Relaxed structures: HfWO5

In HfWO5, every Hf atom was replaced by Ti, V, Mo or Sn. Each began in the structure of HfWO5, and the atoms and the lattice relaxed within its symmetry.

HfWO5 (I4mm), unstable to distortion according to a learned potential, relaxed in revTPSS (VASP):
{"group": "I4mm", "cell": {"a": 5.309, "c": 9.67}, "sites": [["Hf", "2a", 0, 0, 0.1973], ["O", "2a", 0, 0, 0.991], ["O", "8c", 0.241, 0.241, 0.7523], ["W", "2a", 0, 0, 0.8024]]}

TiWO5 (I4mm), unstable to distortion according to a learned potential, relaxed in PBEsol (VASP):
{"group": "I4mm", "cell": {"a": 5.134, "c": 9.236}, "sites": [["O", "2a", 0, 0, 0.9979], ["O", "8c", 0.2481, 0.2481, 0.7501], ["Ti", "2a", 0, 0, 0.1999], ["W", "2a", 0, 0, 0.8019]]}

MoWO5 (I4mm), unstable to distortion according to a learned potential, relaxed in PBEsol (VASP):
{"group": "I4mm", "cell": {"a": 5.226, "c": 9.025}, "sites": [["Mo", "2a", 0, 0, 0.2064], ["O", "2a", 0, 0, 0.0008], ["O", "8c", 0.2487, 0.2487, 0.7489], ["W", "2a", 0, 0, 0.7973]]}

SnWO5 (I4mm), unstable to distortion according to a learned potential, relaxed in revTPSS (VASP):
{"group": "I4mm", "cell": {"a": 5.344, "c": 9.362}, "sites": [["O", "2a", 0, 0, 0.9905], ["O", "8c", 0.2404, 0.2404, 0.751], ["Sn", "2a", 0, 0, 0.2071], ["W", "2a", 0, 0, 0.7982]]}

VWO5 (I4mm), held on the lattice of HfWO5, spin-polarized, relaxed in PBEsol (VASP):
{"group": "I4mm", "cell": {"a": 5.279, "c": 9.633}, "sites": [["O", "2a", 0, 0, 0.9956], ["O", "8c", 0.2494, 0.2494, 0.7499], ["V", "2a", 0, 0, 0.202], ["W", "2a", 0, 0, 0.803]]}
